Relaxed structures: Tc

In pure Tc, every Tc atom was replaced by Li, Pd or Re. Each began in the structure of Tc, and the atoms and the lattice relaxed within its symmetry.

Tc (Fm-3m), relaxed in rVV10 (VASP):
{"group": "Fm-3m", "cell": {"a": 3.904}, "sites": [["Tc", "4a", 0, 0, 0]]}

Li (Fm-3m), relaxed in rVV10 (VASP):
{"group": "Fm-3m", "cell": {"a": 4.281}, "sites": [["Li", "4a", 0, 0, 0]]}

Re (Fm-3m), relaxed in rVV10 (VASP):
{"group": "Fm-3m", "cell": {"a": 3.951}, "sites": [["Re", "4a", 0, 0, 0]]}
